Relaxed structures: LuYAl2O6

One point defect at a time was put into LuYAl2O6: Al vacancy; Lu-on-Al antisite; Lu vacancy. The perfect cell has 40 atoms. Its lattice was held, and the atoms relaxed.

A neutral Al vacancy in LuYAl2O6 (Imm2), 40-atom cell, spin-polarized, relaxed in PBE:
39
Lattice="-5.2379 0 5.2498 -5.2379 0 -5.2498 -5.2379 -7.505 0" pbc="T T T"
O -6.542 -2.279 -3.955
O -9.121 -5.184 -3.742
O -10.41 -7.499 -3.173
Lu -7.857 -3.688 -2.748
Al -5.224 -1.861 -2.658
Y -7.857 -7.376 -2.587
Al -10.479 -5.644 -2.595
Y -13.095 -7.397 -2.453
O -10.549 -3.728 -2.146
O -5.164 -3.728 -2.146
O -9.159 -1.487 -1.371
O -6.554 -1.487 -1.371
O -11.702 -6.033 -1.275
O -3.947 -1.391 -1.327
O -9.203 -6.045 -1.228
O -6.51 -6.045 -1.228
O -7.857 -3.807 -0.563
Al -7.857 -2.019 -0.077
Lu -10.362 -0.029 -0.111
Lu -5.351 -0.029 -0.111
Al -7.857 -5.643 0.034
Al -2.619 -1.762 -0.004
Y -10.726 -3.904 0.053
Y -4.988 -3.904 0.053
O -7.857 -0.216 0.501
O -7.857 -7.489 0.565
O -9.171 -2.315 1.274
O -6.542 -2.315 1.274
O -3.934 -2.279 1.295
O -9.165 -5.239 1.35
O -6.549 -5.239 1.35
O -11.83 -5.184 1.508
O -10.541 -7.499 2.077
Lu -7.857 -3.752 2.495
Al -5.252 -1.861 2.591
Al -10.473 -5.644 2.655
O -6.529 -1.391 3.923
O -9.25 -6.033 3.975
O -7.857 -3.55 4.642

A neutral Lu-on-Al antisite in LuYAl2O6 (Imm2), 40-atom cell, relaxed in PBE:
40
Lattice="-5.2379 0 5.2498 -5.2379 0 -5.2498 -5.2379 -7.505 0" pbc="T T T"
O -6.556 -2.23 -3.912
O -9.225 -5.063 -3.785
O -5.149 -0.016 -3.21
Lu -7.857 -3.66 -2.679
Al -10.479 -5.626 -2.624
Al -5.202 -1.879 -2.626
Y -7.857 -0.097 -2.602
Y -7.857 -7.495 -2.503
O -10.583 -3.736 -2.078
O -5.131 -3.736 -2.078
O -11.692 -6.204 -1.425
O -9.178 -6.013 -1.277
O -6.535 -6.013 -1.277
O -9.187 -1.532 -1.302
O -6.526 -1.532 -1.302
O -3.938 -1.424 -1.304
O -7.857 -3.754 -0.501
Lu -5.184 -0.039 -0.133
Lu -13.095 -5.623 -0.006
Al -7.857 -5.632 0.003
Al -7.857 -1.898 0.017
Al -2.619 -1.851 -0.021
Y -10.415 -3.711 0.1
Y -5.299 -3.711 0.1
O -2.619 -0.001 0.463
O -7.857 -0.152 0.558
O -9.149 -5.242 1.317
O -6.565 -5.242 1.317
O -9.147 -2.323 1.334
O -6.566 -2.323 1.334
O -3.92 -2.23 1.337
O -11.726 -5.063 1.465
O -5.326 -0.016 2.04
Lu -7.857 -3.756 2.474
Al -10.473 -5.626 2.626
Al -5.273 -1.879 2.624
O -9.26 -6.204 3.825
O -6.537 -1.424 3.946
O -7.857 -3.593 4.645
Lu -5.292 -0.039 5.117

A neutral Lu vacancy in LuYAl2O6 (Imm2), 40-atom cell, spin-polarized, relaxed in PBE:
{"group": "Fmm2", "cell": {"a": 10.476, "b": 15.01, "c": 10.5}, "sites": [["Al", "8c", 0, 0.1249, 0.2509], ["Al", "8c", 0, 0.1262, 0.7478], ["Al", "16e", 0.2486, 0.1221, 0.5023], ["Lu", "4a", 0, 0, 0.9926], ["Lu", "8b", 0.25, 0.25, 0.2419], ["O", "4a", 0, 0, 0.2032], ["O", "4a", 0, 0, 0.7164], ["O", "8b", 0.25, 0.25, 0.4517], ["O", "8c", 0, 0.2489, 0.7957], ["O", "8d", 0.2337, 0, 0.0465], ["O", "16e", 0.1224, 0.0992, 0.8761], ["O", "16e", 0.1243, 0.1529, 0.1244], ["O", "16e", 0.1289, 0.1509, 0.6288], ["O", "16e", 0.1319, 0.1065, 0.3683], ["Y", "8c", 0, 0.2458, 0.5067], ["Y", "8d", 0.2475, 0, 0.2583]]}
